Relaxed structures: Ti5Co

In Ti5Co, every Ti atom was replaced by V, Zr or Hf. Each began in the structure of Ti5Co, and the atoms and the lattice relaxed within its symmetry.

Ti5Co (P4/mmm), spin-polarized, relaxed in BEEF-vdW (VASP):
{"group": "P4/mmm", "cell": {"a": 2.971, "c": 10.734}, "sites": [["Co", "1d", 0.5, 0.5, 0.5], ["Ti", "1a", 0, 0, 0], ["Ti", "2g", 0, 0, 0.3607], ["Ti", "2h", 0.5, 0.5, 0.1858]]}

Ti5Co (P4/mmm), spin-polarized, relaxed in r2SCAN+rVV10 (our DFT code):
{"group": "P4/mmm", "cell": {"a": 2.965, "c": 10.747}, "sites": [["Co", "1d", 0.5, 0.5, 0.5], ["Ti", "1a", 0, 0, 0], ["Ti", "2g", 0, 0, 0.361], ["Ti", "2h", 0.5, 0.5, 0.1855]]}

V5Co (P4/mmm), relaxed in PBEsol (our DFT code):
{"group": "P4/mmm", "cell": {"a": 2.925, "c": 8.677}, "sites": [["Co", "1d", 0.5, 0.5, 0.5], ["V", "1a", 0, 0, 0], ["V", "2g", 0, 0, 0.3377], ["V", "2h", 0.5, 0.5, 0.1703]]}

V5Co (P4/mmm), relaxed in r2SCAN+rVV10 (our DFT code):
{"group": "P4/mmm", "cell": {"a": 2.932, "c": 8.75}, "sites": [["Co", "1d", 0.5, 0.5, 0.5], ["V", "1a", 0, 0, 0], ["V", "2g", 0, 0, 0.3382], ["V", "2h", 0.5, 0.5, 0.1703]]}

V5Co (P4/mmm), relaxed in HSE06 (our DFT code):
{"group": "P4/mmm", "cell": {"a": 2.912, "c": 8.785}, "sites": [["Co", "1d", 0.5, 0.5, 0.5], ["V", "1a", 0, 0, 0], ["V", "2g", 0, 0, 0.3353], ["V", "2h", 0.5, 0.5, 0.1705]]}

Zr5Co (P4/mmm), relaxed in PBEsol (our DFT code):
{"group": "P4/mmm", "cell": {"a": 3.187, "c": 11.744}, "sites": [["Co", "1d", 0.5, 0.5, 0.5], ["Zr", "1a", 0, 0, 0], ["Zr", "2g", 0, 0, 0.3697], ["Zr", "2h", 0.5, 0.5, 0.188]]}

Zr5Co (P4/mmm), relaxed in r2SCAN+rVV10 (our DFT code):
{"group": "P4/mmm", "cell": {"a": 3.21, "c": 11.934}, "sites": [["Co", "1d", 0.5, 0.5, 0.5], ["Zr", "1a", 0, 0, 0], ["Zr", "2g", 0, 0, 0.3705], ["Zr", "2h", 0.5, 0.5, 0.1893]]}

Zr5Co (P4/mmm), relaxed in HSE06 (our DFT code):
{"group": "P4/mmm", "cell": {"a": 3.208, "c": 12.046}, "sites": [["Co", "1d", 0.5, 0.5, 0.5], ["Zr", "1a", 0, 0, 0], ["Zr", "2g", 0, 0, 0.3696], ["Zr", "2h", 0.5, 0.5, 0.1905]]}

Hf5Co (P4/mmm), relaxed in PBEsol (our DFT code):
{"group": "P4/mmm", "cell": {"a": 3.146, "c": 11.688}, "sites": [["Co", "1d", 0.5, 0.5, 0.5], ["Hf", "1a", 0, 0, 0], ["Hf", "2g", 0, 0, 0.369], ["Hf", "2h", 0.5, 0.5, 0.1886]]}

Hf5Co (P4/mmm), relaxed in AM05 (VASP):
{"group": "P4/mmm", "cell": {"a": 3.14, "c": 11.667}, "sites": [["Co", "1d", 0.5, 0.5, 0.5], ["Hf", "1a", 0, 0, 0], ["Hf", "2g", 0, 0, 0.3692], ["Hf", "2h", 0.5, 0.5, 0.189]]}

Hf5Co (P4/mmm), relaxed in BEEF-vdW (VASP):
{"group": "P4/mmm", "cell": {"a": 3.187, "c": 11.881}, "sites": [["Co", "1d", 0.5, 0.5, 0.5], ["Hf", "1a", 0, 0, 0], ["Hf", "2g", 0, 0, 0.3686], ["Hf", "2h", 0.5, 0.5, 0.1889]]}

Hf5Co (P4/mmm), relaxed in r2SCAN+rVV10 (our DFT code):
{"group": "P4/mmm", "cell": {"a": 3.16, "c": 11.814}, "sites": [["Co", "1d", 0.5, 0.5, 0.5], ["Hf", "1a", 0, 0, 0], ["Hf", "2g", 0, 0, 0.3693], ["Hf", "2h", 0.5, 0.5, 0.1896]]}

Hf5Co (P4/mmm), relaxed in HISS (our DFT code):
{"group": "P4/mmm", "cell": {"a": 3.177, "c": 12.045}, "sites": [["Co", "1d", 0.5, 0.5, 0.5], ["Hf", "1a", 0, 0, 0], ["Hf", "2g", 0, 0, 0.3685], ["Hf", "2h", 0.5, 0.5, 0.1914]]}

Hf5Co (P4/mmm), relaxed in HSE06 (our DFT code):
{"group": "P4/mmm", "cell": {"a": 3.177, "c": 12.015}, "sites": [["Co", "1d", 0.5, 0.5, 0.5], ["Hf", "1a", 0, 0, 0], ["Hf", "2g", 0, 0, 0.3692], ["Hf", "2h", 0.5, 0.5, 0.191]]}

Zr5Co (P4/mmm), held on the lattice of Ti5Co, relaxed in r2SCAN (our DFT code):
{"group": "P4/mmm", "cell": {"a": 2.973, "c": 10.787}, "sites": [["Co", "1d", 0.5, 0.5, 0.5], ["Zr", "1a", 0, 0, 0], ["Zr", "2g", 0, 0, 0.3638], ["Zr", "2h", 0.5, 0.5, 0.1826]]}

Zr5Co (P4/mmm), held on the lattice of Ti5Co, relaxed in PBEsol (our DFT code):
{"group": "P4/mmm", "cell": {"a": 2.937, "c": 10.594}, "sites": [["Co", "1d", 0.5, 0.5, 0.5], ["Zr", "1a", 0, 0, 0], ["Zr", "2g", 0, 0, 0.3625], ["Zr", "2h", 0.5, 0.5, 0.1815]]}

Zr5Co (P4/mmm), held on the lattice of Ti5Co, relaxed in r2SCAN+rVV10 (our DFT code):
{"group": "P4/mmm", "cell": {"a": 2.966, "c": 10.745}, "sites": [["Co", "1d", 0.5, 0.5, 0.5], ["Zr", "1a", 0, 0, 0], ["Zr", "2g", 0, 0, 0.3636], ["Zr", "2h", 0.5, 0.5, 0.1824]]}

Zr5Co (P4/mmm), held on the lattice of Ti5Co, relaxed in HSE06 (our DFT code):
{"group": "P4/mmm", "cell": {"a": 2.985, "c": 10.827}, "sites": [["Co", "1d", 0.5, 0.5, 0.5], ["Zr", "1a", 0, 0, 0], ["Zr", "2g", 0, 0, 0.3637], ["Zr", "2h", 0.5, 0.5, 0.1831]]}
